Relaxed structures: SbB7N8

A uniaxial stress strained SbB7N8 along [010]. Positive strain is tensile. Indices refer to the conventional cell of the ordered crystal (Cm). The atoms and the rest of the lattice relaxed, so that the only stress is the imposed one.

SbB7N8 (Cm), -1.5% uniaxial strain along [010], relaxed in PBE+D3(BJ) (VASP) (doubtful: the k-mesh, or the interpolation on it, may be too coarse):
{"group": "Cm", "cell": {"a": 16.623, "b": 2.52, "c": 8.768, "beta": 102.44}, "sites": [["B", "2a", 0.0114, 0, 0.0961], ["B", "2a", 0.0142, 0.5, 0.8469], ["B", "2a", 0.0144, 0.5, 0.3472], ["B", "2a", 0.0178, 0, 0.5978], ["B", "2a", 0.2013, 0, 0.8542], ["B", "2a", 0.2104, 0.5, 0.1029], ["B", "2a", 0.2561, 0, 0.3514], ["N", "2a", 0.0111, 0, 0.9291], ["N", "2a", 0.0115, 0.5, 0.1793], ["N", "2a", 0.0155, 0, 0.4307], ["N", "2a", 0.0162, 0.5, 0.6812], ["N", "2a", 0.197, 0.5, 0.9353], ["N", "2a", 0.2144, 0, 0.6986], ["N", "2a", 0.2208, 0, 0.1858], ["N", "2a", 0.2747, 0.5, 0.4295], ["Sb", "2a", 0.3131, 0.5, 0.6674]]}

SbB7N8 (Cm), -0.75% uniaxial strain along [010], relaxed in PBE+D3(BJ) (VASP) (doubtful: the k-mesh, or the interpolation on it, may be too coarse):
{"group": "Cm", "cell": {"a": 16.62, "b": 2.54, "c": 8.753, "beta": 102.11}, "sites": [["B", "2a", 0.0114, 0, 0.0953], ["B", "2a", 0.0142, 0.5, 0.8461], ["B", "2a", 0.0147, 0.5, 0.3465], ["B", "2a", 0.0181, 0, 0.5971], ["B", "2a", 0.2013, 0, 0.8557], ["B", "2a", 0.2101, 0.5, 0.1042], ["B", "2a", 0.2557, 0, 0.3521], ["N", "2a", 0.0111, 0, 0.9281], ["N", "2a", 0.0116, 0.5, 0.1783], ["N", "2a", 0.0159, 0, 0.4298], ["N", "2a", 0.0164, 0.5, 0.6802], ["N", "2a", 0.1969, 0.5, 0.9364], ["N", "2a", 0.2149, 0, 0.7001], ["N", "2a", 0.2204, 0, 0.1866], ["N", "2a", 0.2743, 0.5, 0.4295], ["Sb", "2a", 0.3131, 0.5, 0.6674]]}

SbB7N8 (Cm), +0.75% uniaxial strain along [010], relaxed in PBE+D3(BJ) (VASP) (doubtful: the k-mesh, or the interpolation on it, may be too coarse):
{"group": "Cm", "cell": {"a": 16.529, "b": 2.578, "c": 8.729, "beta": 100.83}, "sites": [["B", "2a", 0.0113, 0, 0.0952], ["B", "2a", 0.0143, 0.5, 0.8459], ["B", "2a", 0.0156, 0.5, 0.3465], ["B", "2a", 0.0192, 0, 0.5972], ["B", "2a", 0.2033, 0, 0.8588], ["B", "2a", 0.2084, 0.5, 0.1053], ["B", "2a", 0.253, 0, 0.3512], ["N", "2a", 0.0109, 0, 0.9274], ["N", "2a", 0.0117, 0.5, 0.1778], ["N", "2a", 0.0172, 0, 0.4295], ["N", "2a", 0.0176, 0.5, 0.6798], ["N", "2a", 0.1973, 0.5, 0.9378], ["N", "2a", 0.2177, 0, 0.1865], ["N", "2a", 0.2198, 0, 0.7038], ["N", "2a", 0.2712, 0.5, 0.4269], ["Sb", "2a", 0.3116, 0.5, 0.6637]]}

SbB7N8 (Cm), +1.5% uniaxial strain along [010], relaxed in PBE+D3(BJ) (VASP) (doubtful: the k-mesh, or the interpolation on it, may be too coarse):
{"group": "Cm", "cell": {"a": 16.509, "b": 2.597, "c": 8.715, "beta": 100.37}, "sites": [["B", "2a", 0.0108, 0, 0.0953], ["B", "2a", 0.0143, 0.5, 0.8462], ["B", "2a", 0.0149, 0.5, 0.3464], ["B", "2a", 0.0188, 0, 0.5973], ["B", "2a", 0.2058, 0, 0.8602], ["B", "2a", 0.2074, 0.5, 0.1051], ["B", "2a", 0.2514, 0, 0.3504], ["N", "2a", 0.0108, 0, 0.9274], ["N", "2a", 0.011, 0.5, 0.1776], ["N", "2a", 0.0166, 0, 0.4293], ["N", "2a", 0.0177, 0.5, 0.6798], ["N", "2a", 0.1981, 0.5, 0.9377], ["N", "2a", 0.2161, 0, 0.1859], ["N", "2a", 0.2255, 0, 0.7071], ["N", "2a", 0.2696, 0.5, 0.4254], ["Sb", "2a", 0.3112, 0.5, 0.6622]]}

SbB7N8 (Cm), +1.5% uniaxial strain along [010], other dimensions held, relaxed in PBE+D3(BJ) (VASP) (doubtful: the k-mesh, or the interpolation on it, may be too coarse):
{"group": "Cm", "cell": {"a": 16.643, "b": 2.597, "c": 8.74, "beta": 102.07}, "sites": [["B", "2a", 0.012, 0, 0.0948], ["B", "2a", 0.0145, 0.5, 0.3456], ["B", "2a", 0.0147, 0.5, 0.8456], ["B", "2a", 0.0176, 0, 0.5962], ["B", "2a", 0.2062, 0, 0.8597], ["B", "2a", 0.2081, 0.5, 0.1043], ["B", "2a", 0.2511, 0, 0.3518], ["N", "2a", 0.0118, 0.5, 0.177], ["N", "2a", 0.012, 0, 0.9271], ["N", "2a", 0.0155, 0, 0.4283], ["N", "2a", 0.0166, 0.5, 0.6788], ["N", "2a", 0.1989, 0.5, 0.9369], ["N", "2a", 0.2166, 0, 0.1855], ["N", "2a", 0.2251, 0, 0.7075], ["N", "2a", 0.2689, 0.5, 0.4279], ["Sb", "2a", 0.3104, 0.5, 0.6665]]}
